Relaxed structures: MnCoPd3Ni3

In MnCoPd3Ni3, every Ni atom was replaced by Fe, Cu or Pt. Each began in the structure of MnCoPd3Ni3, and the atoms and the lattice relaxed within its symmetry.

MnCoPd3Fe3 (P-4m2), spin-polarized, relaxed in PBEsol (GPAW):
{"group": "P-4m2", "cell": {"a": 3.7, "c": 7.579}, "sites": [["Co", "1d", 0, 0, 0.5], ["Fe", "1c", 0.5, 0.5, 0.5], ["Fe", "2g", 0, 0.5, 0.7288], ["Mn", "1a", 0, 0, 0], ["Pd", "1b", 0.5, 0.5, 0], ["Pd", "2g", 0, 0.5, 0.2602]]}

MnCoPd3Cu3 (P-4m2), spin-polarized, relaxed in PBEsol (GPAW):
{"group": "P-4m2", "cell": {"a": 3.731, "c": 7.426}, "sites": [["Co", "1d", 0, 0, 0.5], ["Cu", "1c", 0.5, 0.5, 0.5], ["Cu", "2g", 0, 0.5, 0.7383], ["Mn", "1a", 0, 0, 0], ["Pd", "1b", 0.5, 0.5, 0], ["Pd", "2g", 0, 0.5, 0.2648]]}

MnCoPd3Pt3 (P-4m2), spin-polarized, relaxed in PBEsol (GPAW):
{"group": "P-4m2", "cell": {"a": 3.836, "c": 7.727}, "sites": [["Co", "1d", 0, 0, 0.5], ["Mn", "1a", 0, 0, 0], ["Pd", "1b", 0.5, 0.5, 0], ["Pd", "2g", 0, 0.5, 0.2527], ["Pt", "1c", 0.5, 0.5, 0.5], ["Pt", "2g", 0, 0.5, 0.7458]]}

MnCoPd3Pt3 (P-4m2), held on the lattice of MnCoPd3Ni3, spin-polarized, relaxed in PBEsol (GPAW):
{"group": "P-4m2", "cell": {"a": 3.67, "c": 7.411}, "sites": [["Co", "1d", 0, 0, 0.5], ["Mn", "1a", 0, 0, 0], ["Pd", "1b", 0.5, 0.5, 0], ["Pd", "2g", 0, 0.5, 0.2507], ["Pt", "1c", 0.5, 0.5, 0.5], ["Pt", "2g", 0, 0.5, 0.7484]]}
